Computed properties of In3GaAlAs5 (R3m)

The starting structure is that of InAs (F-43m), with 1/5 of the In replaced by Al and 1/5 of the In replaced by Ga in one ordered arrangement.

The geometry is from PBEsol (VASP, 450 eV cutoff) under symmetry constraints. Values from the machine-learned potential MACE-MPA-0 follow a separate relaxation.

Computing times, on virtual CPUs of a shared server
Method | k-points | One run
PBEsol (VASP) | 7×7×7 | 6.4 min on 1 CPU
TPSS (VASP) | 7×7×7 | 13 min on 2 CPUs
MACE-MPA-0 | n/a | under 1 s on 1 CPU
One run is the wall time to compute the 10-atom cell from scratch, at fixed geometry with those k-points, plus any analysis of its bands, orbitals and charges, which differs between methods.

The hardness isn't simulated, but is estimated as 0.151 times the shear modulus, by Teter's empirical rule. In tests on known covalent crystals, that was typically within 20% of the measured hardness, and at times 50% off. It leaves out the hardening of real samples by alloying, dopants and other defects.

Property | PBEsol | MACE-MPA-0
Formation energy (eV/atom) | −0.241 | −0.284
Volume per atom (Å³) | 26.01 | 27.18
Bulk modulus (GPa) | 60 | 55
Vickers hardness estimate (GPa) | 4.6 | 3.5
Shear modulus (GPa) | 30 | 23
Debye temperature from elasticity (K) | 271 | 238

It has no band gap in PBEsol.

At 0 K, PBEsol finds no imaginary vibration at the zone centre.

data_In3GaAlAs5
_symmetry_space_group_name_H-M 'R3m'
_symmetry_Int_Tables_number 160
_cell_length_a 4.189
_cell_length_b 4.189
_cell_length_c 51.368
_cell_angle_alpha 90
_cell_angle_beta 90
_cell_angle_gamma 120
loop_
_atom_site_label
_atom_site_fract_x
_atom_site_fract_y
_atom_site_fract_z
Al1 0 0 0.7491
Ga1 0 0 0.9507
As1 0 0 0.9984
As2 0 0 0.4017
As3 0 0 0.7968
As4 0 0 0.1997
As5 0 0 0.603
In1 0 0 0.3502
In2 0 0 0.1487
In3 0 0 0.5516